Orthorhombic Hf3Ti3N4O6 from first principles

The starting structure is that of Ti3N2O3 (Cmcm), with half of the Ti replaced by Hf in one ordered arrangement.

r2SCAN: meta-GGA DFT (our DFT code), gave the structure
LDA: plane-wave DFT (our DFT code), relaxed for itself
MACE-MPA-0+D3(BJ): machine-learned potential, relaxed for itself

Computing times, on virtual CPUs of a shared Intel Xeon (Granite Rapids) server
Method | k-points | One run
r2SCAN (our DFT code) | 3×7×7 | 93 s on 4 CPUs
r2SCAN (VASP) | 3×7×7 | not given
LDA (our DFT code) | 3×7×7 | 2.3 min on 2 CPUs
r2SCAN+D3(BJ) (our DFT code) | 3×7×7 | 2.8 min on 1 CPU
MACE-MPA-0+D3(BJ) | n/a | under 1 s on 1 CPU
One run is the wall time to compute the 16-atom cell from scratch, at fixed geometry with those k-points, plus any analysis of its bands, orbitals and charges, which differs between methods.

data_Hf3Ti3N4O6
_symmetry_space_group_name_H-M 'Amm2'
_symmetry_Int_Tables_number 38
_cell_length_a 10.234
_cell_length_b 3.922
_cell_length_c 10.144
_cell_angle_alpha 90
_cell_angle_beta 90
_cell_angle_gamma 90
loop_
_atom_site_label
_atom_site_fract_x
_atom_site_fract_y
_atom_site_fract_z
N1 0.3412 0 0.691
N2 0.1844 0 0.2952
O1 0 0 0.7597
O2 0.3741 0 0.9602
O3 0.1392 0 0.0462
O4 0.5 0 0.2537
Ti1 0.5 0 0.8021
Ti2 0.3155 0 0.1455
Hf1 0.2037 0 0.8581
Hf2 0 0 0.192

Property | r2SCAN | LDA | MACE-MPA-0+D3(BJ)
Formation energy (eV/atom) | −2.749 | −2.810 | −2.686
Bulk modulus (GPa) | n/a | 202 | 167
Shear modulus (GPa) | n/a | 80 | 71

At 0 K, LDA finds no imaginary vibration at the zone centre.